Computed properties of NbZr3Ga2 (Fmm2)

NbZr3Ga2 was modelled from HfZr3Ga2 (Fmm2) by replacing Hf by Nb.

Method
The geometry is from r2SCAN (our DFT code, 500 eV cutoff) under symmetry constraints. Values from PBEsol (our DFT code) follow a separate relaxation.

Computing times, on virtual CPUs of a shared Intel Xeon server
Method | k-points | One run
r2SCAN (our DFT code) | 9×9×9 | 2.9 min on 1 CPU
PBEsol (our DFT code) | 9×9×9 | 2.1 min on 1 CPU
TASK (VASP) | 9×9×9 | not given
SCAN (GPAW) | 9×9×9 | not given
HSE06 (our DFT code) | 7×7×7 | 2.3 min on 4 CPUs
HSE12 (our DFT code) | 7×7×7 | 2.5 min on 4 CPUs
PBEsol+DMFT (w2dynamics) | 8×8×8 | not given
One run is the wall time to compute the 6-atom cell from scratch, at fixed geometry with those k-points, plus any analysis of its bands, orbitals and charges, which differs between methods. DMFT's k-points and times are for primitive cells, which can have fewer atoms, and one run covers its bands and all the iterations of its loop.

The plasma energy is the unscreened one, from the bands' slopes on the Fermi surface, which was sampled on a fine grid of its own, and not on the k-mesh. It is not the plasmon's energy, which is shifted by transitions between bands. Among metals that have been measured, Drude fits to optical data mostly come within 10% of such values for simple and noble metals. They are up to about 40% lower for transition metals and their compounds, and lower still for strongly correlated ones. The mean over directions is a root mean square. The resistivity is only the part that phonons cause in a perfect, ordered crystal, by the Boltzmann equation with harmonic phonons and no thermal expansion. In tests, half of 74 compounds measured 1.1 to 2 times r2SCAN's value, or 1.2 to 2.1 times PBEsol's, in part from their defects. A quarter measured more, carbides often several times as much, and a few about a third less than was computed. The mean over directions is the inverse of the mean conductivity, and is near a polycrystal's value.

Structure
The crystal is orthorhombic, Fmm2 (No. 42), with a = 5.348 Å, b = 9.264 Å, c = 9.397 Å. Its sites are Ga 8b (1/4, 1/4, 0.093); Zr 4a (0, 0, 0.695), 8c (0, 0.155, 0.346); Nb 4a (0, 0, 0.000).

Stability
At 0 K, r2SCAN finds no imaginary vibration in a supercell of 48 atoms.

Properties
Property | r2SCAN | PBEsol
Formation energy (eV/atom) | −0.493 | −0.461
Volume per atom (Å³) | 19.40 | 18.84
Resistivity from phonons at 300 K (mean over directions), in μΩ cm | 42.1 | 38.8
Drude plasma energy (mean over directions), in eV | 3.52 | 3.72

It has no band gap in r2SCAN, and the states at the Fermi level are mainly Zr d and Nb d. It has none in HSE06 or HSE12 either. Dynamical mean-field theory (PBEsol+DMFT in w2dynamics; U = 3 eV and J = 0.48 eV on Nb d) describes the paramagnet at 600 K. Such results depend on U and J. The paramagnet is a Fermi liquid. It has a mass enhancement of 1.0 and no large unscreened d moment.